Relaxed structures: Sc2ZnO4

In Sc2ZnO4, one Zn atom in 4 was replaced by Cu, Ga or In. All runs used one cell of 28 atoms, in which the atoms and the lattice relaxed.

Sc2ZnO4 (Fd-3m), relaxed in optPBE-vdW (VASP):
{"group": "Fd-3m", "origin": 2, "cell": {"a": 8.828}, "sites": [["O", "32e", 0.0092, 0.0092, 0.7408], ["Sc", "16d", 0, 0, 0.5], ["Zn", "8a", 0.125, 0.125, 0.125]]}

Sc2ZnO4 (Fd-3m), relaxed in r2SCAN+D3(BJ)-ATM (our DFT code):
{"group": "Fd-3m", "origin": 2, "cell": {"a": 8.707}, "sites": [["O", "32e", 0.0086, 0.0086, 0.2414], ["Sc", "16c", 0, 0, 0], ["Zn", "8b", 0.125, 0.125, 0.625]]}

Cu substituting for Zn in Sc2ZnO4 (Fd-3m), 1 in 4, spin-polarized, relaxed in r2SCAN (our DFT code):
{"group": "P-4m2", "cell": {"a": 6.202, "c": 8.633}, "sites": [["Cu", "1c", 0.5, 0.5, 0.5], ["O", "4j", 0, 0.2307, 0.6184], ["O", "4j", 0, 0.2696, 0.1325], ["O", "4k", 0.2291, 0.5, 0.3709], ["O", "4k", 0.2691, 0.5, 0.8825], ["Sc", "4j", 0, 0.2499, 0.3758], ["Sc", "4k", 0.2504, 0.5, 0.1259], ["Zn", "1a", 0, 0, 0], ["Zn", "2g", 0, 0.5, 0.7495]]}

Cu substituting for Zn in Sc2ZnO4 (Fd-3m), 1 in 4, spin-polarized, relaxed in PBEsol (our DFT code):
{"group": "P-4m2", "cell": {"a": 6.149, "c": 8.683}, "sites": [["Cu", "1c", 0.5, 0.5, 0.5], ["O", "4j", 0, 0.232, 0.6166], ["O", "4j", 0, 0.2676, 0.1336], ["O", "4k", 0.2314, 0.5, 0.3669], ["O", "4k", 0.2676, 0.5, 0.8838], ["Sc", "4j", 0, 0.2497, 0.3752], ["Sc", "4k", 0.25, 0.5, 0.1251], ["Zn", "1a", 0, 0, 0], ["Zn", "2g", 0, 0.5, 0.7495]]}

Cu substituting for Zn in Sc2ZnO4 (Fd-3m), 1 in 4, spin-polarized, relaxed in optPBE-vdW (VASP):
{"group": "P-4m2", "cell": {"a": 6.246, "c": 8.818}, "sites": [["Cu", "1c", 0.5, 0.5, 0.5], ["O", "4j", 0, 0.2312, 0.6162], ["O", "4j", 0, 0.2685, 0.134], ["O", "4k", 0.2298, 0.5, 0.366], ["O", "4k", 0.2686, 0.5, 0.8841], ["Sc", "4j", 0, 0.2496, 0.3751], ["Sc", "4k", 0.25, 0.5, 0.125], ["Zn", "1a", 0, 0, 0], ["Zn", "2g", 0, 0.5, 0.7494]]}

Cu substituting for Zn in Sc2ZnO4 (Fd-3m), 1 in 4, spin-polarized, relaxed in r2SCAN+D3(BJ)-ATM (our DFT code):
{"group": "P-4m2", "cell": {"a": 6.189, "c": 8.609}, "sites": [["Cu", "1c", 0.5, 0.5, 0.5], ["O", "4j", 0, 0.2309, 0.6187], ["O", "4j", 0, 0.2694, 0.1323], ["O", "4k", 0.2293, 0.5, 0.3711], ["O", "4k", 0.269, 0.5, 0.8823], ["Sc", "4j", 0, 0.2499, 0.3758], ["Sc", "4k", 0.2504, 0.5, 0.1259], ["Zn", "1a", 0, 0, 0], ["Zn", "2g", 0, 0.5, 0.7495]]}

Ga substituting for Zn in Sc2ZnO4 (Fd-3m), 1 in 4, relaxed in r2SCAN (our DFT code):
{"group": "P-4m2", "cell": {"a": 6.163, "c": 8.72}, "sites": [["Ga", "1c", 0.5, 0.5, 0.5], ["O", "4j", 0, 0.2339, 0.6171], ["O", "4j", 0, 0.2673, 0.1354], ["O", "4k", 0.2448, 0.5, 0.3737], ["O", "4k", 0.267, 0.5, 0.884], ["Sc", "4j", 0, 0.2473, 0.3758], ["Sc", "4k", 0.2498, 0.5, 0.1242], ["Zn", "1a", 0, 0, 0], ["Zn", "2g", 0, 0.5, 0.7516]]}

Ga substituting for Zn in Sc2ZnO4 (Fd-3m), 1 in 4, relaxed in PBEsol (our DFT code):
{"group": "P-4m2", "cell": {"a": 6.142, "c": 8.691}, "sites": [["Ga", "1c", 0.5, 0.5, 0.5], ["O", "4j", 0, 0.2336, 0.6169], ["O", "4j", 0, 0.2674, 0.1353], ["O", "4k", 0.2431, 0.5, 0.3729], ["O", "4k", 0.2673, 0.5, 0.884], ["Sc", "4j", 0, 0.2473, 0.3756], ["Sc", "4k", 0.2497, 0.5, 0.1241], ["Zn", "1a", 0, 0, 0], ["Zn", "2g", 0, 0.5, 0.7516]]}

Ga substituting for Zn in Sc2ZnO4 (Fd-3m), 1 in 4, relaxed in optPBE-vdW (VASP):
{"group": "P-4m2", "cell": {"a": 6.245, "c": 8.832}, "sites": [["Ga", "1c", 0.5, 0.5, 0.5], ["O", "4j", 0, 0.2323, 0.6161], ["O", "4j", 0, 0.2683, 0.1352], ["O", "4k", 0.2381, 0.5, 0.3702], ["O", "4k", 0.2687, 0.5, 0.8843], ["Sc", "4j", 0, 0.2476, 0.3752], ["Sc", "4k", 0.2495, 0.5, 0.124], ["Zn", "1a", 0, 0, 0], ["Zn", "2g", 0, 0.5, 0.7508]]}

Ga substituting for Zn in Sc2ZnO4 (Fd-3m), 1 in 4, relaxed in r2SCAN+D3(BJ)-ATM (our DFT code):
{"group": "P-4m2", "cell": {"a": 6.148, "c": 8.701}, "sites": [["Ga", "1c", 0.5, 0.5, 0.5], ["O", "4j", 0, 0.2343, 0.6171], ["O", "4j", 0, 0.2671, 0.1354], ["O", "4k", 0.2455, 0.5, 0.3738], ["O", "4k", 0.2666, 0.5, 0.8839], ["Sc", "4j", 0, 0.2473, 0.3757], ["Sc", "4k", 0.2499, 0.5, 0.1242], ["Zn", "1a", 0, 0, 0], ["Zn", "2g", 0, 0.5, 0.7516]]}

Ga substituting for Zn in Sc2ZnO4 (Fd-3m), 1 in 4, relaxed in HSE06 (our DFT code):
{"group": "P-4m2", "cell": {"a": 6.168, "c": 8.733}, "sites": [["Ga", "1c", 0.5, 0.5, 0.5], ["O", "4j", 0, 0.2325, 0.6162], ["O", "4j", 0, 0.2687, 0.1365], ["O", "4k", 0.244, 0.5, 0.3732], ["O", "4k", 0.2681, 0.5, 0.8848], ["Sc", "4j", 0, 0.2474, 0.3759], ["Sc", "4k", 0.2499, 0.5, 0.1243], ["Zn", "1a", 0, 0, 0], ["Zn", "2g", 0, 0.5, 0.7515]]}

In substituting for Zn in Sc2ZnO4 (Fd-3m), 1 in 4, spin-polarized, relaxed in r2SCAN (our DFT code):
{"group": "P-4m2", "cell": {"a": 6.232, "c": 8.81}, "sites": [["In", "1c", 0.5, 0.5, 0.5], ["O", "4j", 0, 0.2339, 0.6142], ["O", "4j", 0, 0.2662, 0.1306], ["O", "4k", 0.2188, 0.5, 0.3569], ["O", "4k", 0.2698, 0.5, 0.8819], ["Sc", "4j", 0, 0.2459, 0.3707], ["Sc", "4k", 0.2472, 0.5, 0.1204], ["Zn", "1a", 0, 0, 0], ["Zn", "2g", 0, 0.5, 0.7494]]}

In substituting for Zn in Sc2ZnO4 (Fd-3m), 1 in 4, spin-polarized, relaxed in PBEsol (our DFT code):
{"group": "P-4m2", "cell": {"a": 6.207, "c": 8.774}, "sites": [["In", "1c", 0.5, 0.5, 0.5], ["O", "4j", 0, 0.2339, 0.6141], ["O", "4j", 0, 0.2663, 0.1308], ["O", "4k", 0.2188, 0.5, 0.3571], ["O", "4k", 0.27, 0.5, 0.882], ["Sc", "4j", 0, 0.2457, 0.3709], ["Sc", "4k", 0.2472, 0.5, 0.1204], ["Zn", "1a", 0, 0, 0], ["Zn", "2g", 0, 0.5, 0.7495]]}

In substituting for Zn in Sc2ZnO4 (Fd-3m), 1 in 4, spin-polarized, relaxed in optPBE-vdW (VASP):
{"group": "P-4m2", "cell": {"a": 6.305, "c": 8.914}, "sites": [["In", "1c", 0.5, 0.5, 0.5], ["O", "4j", 0, 0.2327, 0.6138], ["O", "4j", 0, 0.2672, 0.131], ["O", "4k", 0.2172, 0.5, 0.3561], ["O", "4k", 0.2709, 0.5, 0.8826], ["Sc", "4j", 0, 0.2459, 0.3707], ["Sc", "4k", 0.2472, 0.5, 0.1204], ["Zn", "1a", 0, 0, 0], ["Zn", "2g", 0, 0.5, 0.7493]]}

In substituting for Zn in Sc2ZnO4 (Fd-3m), 1 in 4, spin-polarized, relaxed in r2SCAN+D3(BJ)-ATM (our DFT code):
{"group": "P-4m2", "cell": {"a": 6.217, "c": 8.789}, "sites": [["In", "1c", 0.5, 0.5, 0.5], ["O", "4j", 0, 0.2342, 0.6143], ["O", "4j", 0, 0.266, 0.1305], ["O", "4k", 0.2191, 0.5, 0.3571], ["O", "4k", 0.2696, 0.5, 0.8817], ["Sc", "4j", 0, 0.2458, 0.3708], ["Sc", "4k", 0.2471, 0.5, 0.1204], ["Zn", "1a", 0, 0, 0], ["Zn", "2g", 0, 0.5, 0.7495]]}

In substituting for Zn in Sc2ZnO4 (Fd-3m), 1 in 4, spin-polarized, relaxed in HSE06 (our DFT code):
{"group": "P-4m2", "cell": {"a": 6.237, "c": 8.818}, "sites": [["In", "1c", 0.5, 0.5, 0.5], ["O", "4j", 0, 0.2325, 0.6139], ["O", "4j", 0, 0.2673, 0.1311], ["O", "4k", 0.2173, 0.5, 0.3565], ["O", "4k", 0.2709, 0.5, 0.8829], ["Sc", "4j", 0, 0.2462, 0.3709], ["Sc", "4k", 0.2471, 0.5, 0.1207], ["Zn", "1a", 0, 0, 0], ["Zn", "2g", 0, 0.5, 0.7494]]}
